Relaxed structures: CdZnSeTe

In CdZnSeTe, every Zn atom was replaced by Be, Mg or Hg. Each began in the structure of CdZnSeTe, and the atoms and the lattice relaxed within its symmetry.

CdZnSeTe (R3m), relaxed in r2SCAN (our DFT code):
{"group": "R3m", "cell": {"a": 4.305, "c": 21.487}, "sites": [["Cd", "3a", 0, 0, 0.0073], ["Se", "3a", 0, 0, 0.13], ["Te", "3a", 0, 0, 0.6176], ["Zn", "3a", 0, 0, 0.4951]]}

CdZnSeTe (R3m), relaxed in SG4 (VASP):
{"group": "R3m", "cell": {"a": 4.267, "c": 21.326}, "sites": [["Cd", "3a", 0, 0, 0.9924], ["Se", "3a", 0, 0, 0.8696], ["Te", "3a", 0, 0, 0.3826], ["Zn", "3a", 0, 0, 0.5054]]}

CdZnSeTe (R3m), relaxed in PBEsol+D3(BJ) (our DFT code):
{"group": "R3m", "cell": {"a": 4.211, "c": 21.097}, "sites": [["Cd", "3a", 0, 0, 0.008], ["Se", "3a", 0, 0, 0.1305], ["Te", "3a", 0, 0, 0.6172], ["Zn", "3a", 0, 0, 0.4944]]}

CdZnSeTe (R3m), relaxed in r2SCAN+rVV10 (our DFT code):
{"group": "R3m", "cell": {"a": 4.277, "c": 21.398}, "sites": [["Cd", "3a", 0, 0, 0.9924], ["Se", "3a", 0, 0, 0.8699], ["Te", "3a", 0, 0, 0.3826], ["Zn", "3a", 0, 0, 0.5051]]}

CdZnSeTe (R3m), relaxed in LDA (SIESTA):
{"group": "R3m", "cell": {"a": 4.201, "c": 20.976}, "sites": [["Cd", "3a", 0, 0, 0.0081], ["Se", "3a", 0, 0, 0.131], ["Te", "3a", 0, 0, 0.6173], ["Zn", "3a", 0, 0, 0.4936]]}

CdBeSeTe (R3m), relaxed in r2SCAN (our DFT code):
{"group": "R3m", "cell": {"a": 4.116, "c": 21.044}, "sites": [["Be", "3a", 0, 0, 0.5037], ["Cd", "3a", 0, 0, 0.9907], ["Se", "3a", 0, 0, 0.8664], ["Te", "3a", 0, 0, 0.3892]]}

CdBeSeTe (R3m), relaxed in PBEsol (VASP):
{"group": "R3m", "cell": {"a": 4.077, "c": 20.881}, "sites": [["Be", "3a", 0, 0, 0.5044], ["Cd", "3a", 0, 0, 0.9903], ["Se", "3a", 0, 0, 0.8658], ["Te", "3a", 0, 0, 0.3895]]}

CdBeSeTe (R3m), relaxed in PBEsol+D3(BJ) (our DFT code):
{"group": "R3m", "cell": {"a": 4.008, "c": 20.716}, "sites": [["Be", "3a", 0, 0, 0.5048], ["Cd", "3a", 0, 0, 0.9894], ["Se", "3a", 0, 0, 0.8656], ["Te", "3a", 0, 0, 0.3902]]}

CdBeSeTe (R3m), relaxed in r2SCAN+rVV10 (our DFT code):
{"group": "R3m", "cell": {"a": 4.089, "c": 20.992}, "sites": [["Be", "3a", 0, 0, 0.4961], ["Cd", "3a", 0, 0, 0.0097], ["Se", "3a", 0, 0, 0.1337], ["Te", "3a", 0, 0, 0.6106]]}

CdBeSeTe (R3m), relaxed in PBE0 (VASP):
{"group": "R3m", "cell": {"a": 4.103, "c": 21.03}, "sites": [["Be", "3a", 0, 0, 0.5037], ["Cd", "3a", 0, 0, 0.9907], ["Se", "3a", 0, 0, 0.8662], ["Te", "3a", 0, 0, 0.3895]]}

CdBeSeTe (R3m), relaxed in HSE06 (our DFT code):
{"group": "R3m", "cell": {"a": 4.109, "c": 21.016}, "sites": [["Be", "3a", 0, 0, 0.5036], ["Cd", "3a", 0, 0, 0.9907], ["Se", "3a", 0, 0, 0.8662], ["Te", "3a", 0, 0, 0.3894]]}

CdMgSeTe (R3m), relaxed in SG4 (VASP):
{"group": "R3m", "cell": {"a": 4.405, "c": 21.533}, "sites": [["Cd", "3a", 0, 0, 0.0063], ["Mg", "3a", 0, 0, 0.4925], ["Se", "3a", 0, 0, 0.129], ["Te", "3a", 0, 0, 0.6222]]}

CdMgSeTe (R3m), relaxed in PBE0 (VASP):
{"group": "R3m", "cell": {"a": 4.425, "c": 21.759}, "sites": [["Cd", "3a", 0, 0, 0.9938], ["Mg", "3a", 0, 0, 0.5068], ["Se", "3a", 0, 0, 0.8714], ["Te", "3a", 0, 0, 0.3781]]}

CdHgSeTe (R3m), relaxed in r2SCAN (our DFT code):
{"group": "R3m", "cell": {"a": 4.51, "c": 22.007}, "sites": [["Cd", "3a", 0, 0, 0.0048], ["Hg", "3a", 0, 0, 0.4957], ["Se", "3a", 0, 0, 0.1251], ["Te", "3a", 0, 0, 0.6244]]}

CdHgSeTe (R3m), relaxed in PBEsol+D3(BJ) (our DFT code):
{"group": "R3m", "cell": {"a": 4.412, "c": 21.567}, "sites": [["Cd", "3a", 0, 0, 0.995], ["Hg", "3a", 0, 0, 0.5046], ["Se", "3a", 0, 0, 0.8746], ["Te", "3a", 0, 0, 0.3758]]}

CdHgSeTe (R3m), relaxed in r2SCAN+rVV10 (our DFT code):
{"group": "R3m", "cell": {"a": 4.481, "c": 21.873}, "sites": [["Cd", "3a", 0, 0, 0.0049], ["Hg", "3a", 0, 0, 0.4955], ["Se", "3a", 0, 0, 0.1253], ["Te", "3a", 0, 0, 0.6243]]}

CdHgSeTe (R3m), relaxed in PBE0 (VASP):
{"group": "R3m", "cell": {"a": 4.503, "c": 22.005}, "sites": [["Cd", "3a", 0, 0, 0.0045], ["Hg", "3a", 0, 0, 0.4963], ["Se", "3a", 0, 0, 0.125], ["Te", "3a", 0, 0, 0.6242]]}

CdHgSeTe (R3m), relaxed in HSE06 (our DFT code):
{"group": "R3m", "cell": {"a": 4.511, "c": 21.976}, "sites": [["Cd", "3a", 0, 0, 0.9955], ["Hg", "3a", 0, 0, 0.5038], ["Se", "3a", 0, 0, 0.8749], ["Te", "3a", 0, 0, 0.3757]]}
